Crystal record: Mo3WO6 (R3)

Mo3WO6 was derived from Mo2O3 (R-3c) by replacing 25% of the Mo by W in an ordered pattern.

How was it computed?
r2SCAN: meta-GGA DFT (VASP), gave the structure
HSE06: hybrid DFT (VASP), at the r2SCAN geometry

Computing times, on virtual CPUs of a shared Intel Xeon server
Method | k-points | One run
r2SCAN (VASP) | 8×8×8 | not given
r2SCAN (GPAW) | 8×8×8 | 9.9 min on 8 CPUs
HSE06 (VASP) | 8×8×8 | not given
PBEsol+DMFT (w2dynamics) | 8×8×8 | not given
One run is the wall time to compute the 10-atom cell from scratch, at fixed geometry with those k-points, plus any analysis of its bands, orbitals and charges, which differs between methods. HSE06 (VASP) takes its exact exchange from every second k-point along each axis. DMFT's k-points and times are for primitive cells, which can have fewer atoms, and one run covers its bands and all the iterations of its loop.

HSE06 tends to make a metal's bands too wide and its moments too large, so a GGA is often nearer to measurement. The density of states is a broadened average over interpolated bands, and can be 20% or more from the value at the Fermi level itself.

Where are the atoms?
data_Mo3WO6
_symmetry_space_group_name_H-M 'R3'
_symmetry_Int_Tables_number 146
_cell_length_a 4.644
_cell_length_b 4.644
_cell_length_c 16.941
_cell_angle_alpha 90
_cell_angle_beta 90
_cell_angle_gamma 120
loop_
_atom_site_label
_atom_site_fract_x
_atom_site_fract_y
_atom_site_fract_z
O1 0.331 0.0025 0.2501
O2 0.3323 0.3362 0.0833
W1 0 0 0.3368
Mo1 0 0 0.6633
Mo2 0 0 0.1631
Mo3 0 0 0.8366

What does the calculation predict?
Formation energy (eV/atom): r2SCAN gives −1.855
Volume per atom (Å³): r2SCAN gives 10.55
Density of states within 0.4 eV of E_F (states/eV per atom): r2SCAN gives 0.15, HSE06 gives 0.10

It has no band gap in r2SCAN, and the states at the Fermi level are mainly Mo d. It has none in HSE06 either. The machine-learned potential MACE-MPA-0 has no result, as it relaxes the crystal to another structure. Dynamical mean-field theory (PBEsol+DMFT in w2dynamics; U = 3.7 eV and J = 0.53 eV on Mo d; a static U of 8 eV on O p) describes the paramagnet at 600 K. Such results depend on U and J, and some true Mott insulators stay metals. The paramagnet is a Fermi liquid. It has a mass enhancement of 1.1 and no large unscreened d moment.

What is known of its stability?
Its r2SCAN energy of mixing from Mo2O3 and W2O3 in the R-3c structure is −7 meV/atom.